Relaxed structures: Li2CuGe

Superlattices of Li2CuGe and Li2CuSb were built with (001) interfaces. Each has n planes of Ge and then n of Sb, and n was varied. Each stands free: its atoms and lattice relaxed, so the two kinds of layer share one in-plane lattice. The two pure crystals are given unstrained, in the same structure.

Li4Cu2GeSb (P-4m2), 2 + 2 superlattice, relaxed in PBE (VASP):
{"group": "P-4m2", "cell": {"a": 4.31, "c": 12.569}, "sites": [["Cu", "1a", 0, 0, 0], ["Cu", "1d", 0, 0, 0.5], ["Cu", "2f", 0.5, 0.5, 0.2687], ["Ge", "2g", 0, 0.5, 0.6175], ["Li", "1b", 0.5, 0.5, 0], ["Li", "1c", 0.5, 0.5, 0.5], ["Li", "2e", 0, 0, 0.2692], ["Li", "2g", 0, 0.5, 0.3865], ["Li", "2g", 0, 0.5, 0.8616], ["Sb", "2g", 0, 0.5, 0.1325]]}

Li2CuSb (F-43m), relaxed in PBE (VASP):
{"group": "F-43m", "cell": {"a": 6.347}, "sites": [["Cu", "4c", 0.25, 0.25, 0.25], ["Li", "4b", 0, 0, 0.5], ["Li", "4d", 0.25, 0.25, 0.75], ["Sb", "4a", 0, 0, 0]]}
